Crystal record: Ba3SrIn4O10 (P1)

This crystal was modelled from Ba2In2O5 (Ima2) by replacing 25% of the Ba by Sr in an ordered pattern.

Structure relaxed by PBE in the program VASP. Also run on that structure: the hybrid HSE06@PBE (GPAW). Relaxed separately: the machine-learned potential SevenNet-0.

Computing times, on virtual CPUs of a shared server
Method | k-points | One run
PBE (VASP) | 4×4×4 | not given
HSE06@PBE (GPAW) | 2×2×2 | 5.7 min on 6 CPUs
SevenNet-0 | n/a | under 1 s on 1 CPU
One run is the wall time to compute the 18-atom cell from scratch, at fixed geometry with those k-points, plus any analysis of its bands, orbitals and charges, which differs between methods.

The crystal is triclinic (P1). Its primitive cell in extended XYZ format, in Å:
18
Lattice="0.0142 0.0031 6.0271 -0.0172 6.2163 0.0032 -8.3351 3.1329 2.9953" pbc="T T T"
O -4.149 2.303 5.13
O -4.35 6.995 2.15
O -6.033 5.873 5.528
O -2.3 3.447 2.709
O -6.013 3.626 2.699
O -2.298 5.882 5.772
O -0.14 1.539 1.369
O -8.142 7.815 4.364
O -8.116 7.738 7.425
O -0.104 1.594 4.403
In -4.203 2.702 3.049
In -4.203 6.628 6.077
In -8.296 6.246 5.863
In -8.279 3.136 8.874
Sr -6.594 6.078 2.949
Ba -1.8 3.222 5.909
Ba -6.489 3.258 5.898
Ba -1.863 6.115 2.892

Ba has 8 O at 2.64 to 3.26 Å; Sr has 7 O at 2.53 to 2.79 Å.

At 0 K, SevenNet-0 finds no imaginary vibration in a supercell of 72 atoms.

Property | Method and value
Band gap (eV) | PBE gives 0.94, HSE06@PBE gives 2.13
Formation energy (eV/atom) | PBE gives −2.060, SevenNet-0 gives −2.106
Volume per atom (Å³) | PBE gives 17.35, SevenNet-0 gives 17.35
Bulk modulus (GPa) | SevenNet-0 gives 93
Harmonic-mean electron mass (m_e) | PBE gives 0.249

In PBE the gap is direct; the valence edge is mainly O p. mBJ in the program VASP has no result, as it failed a test of convergence.